Relaxed structures: Ca6SiGeO2

In Ca6SiGeO2, every Ca atom was replaced by Zn, Sr or Cd. Each began in the structure of Ca6SiGeO2, and the atoms and the lattice relaxed within its symmetry.

Sr6SiGeO2 (Imm2), held on the lattice of Ca6SiGeO2, relaxed in PBE (VASP):
{"group": "Imm2", "cell": {"a": 6.687, "b": 9.46, "c": 6.717}, "sites": [["Ge", "2b", 0, 0.5, 0.0036], ["O", "4d", 0, 0.2499, 0.4999], ["Si", "2a", 0, 0, 0.9963], ["Sr", "2a", 0, 0, 0.439], ["Sr", "2b", 0, 0.5, 0.5598], ["Sr", "8e", 0.2496, 0.219, 0.7503]]}
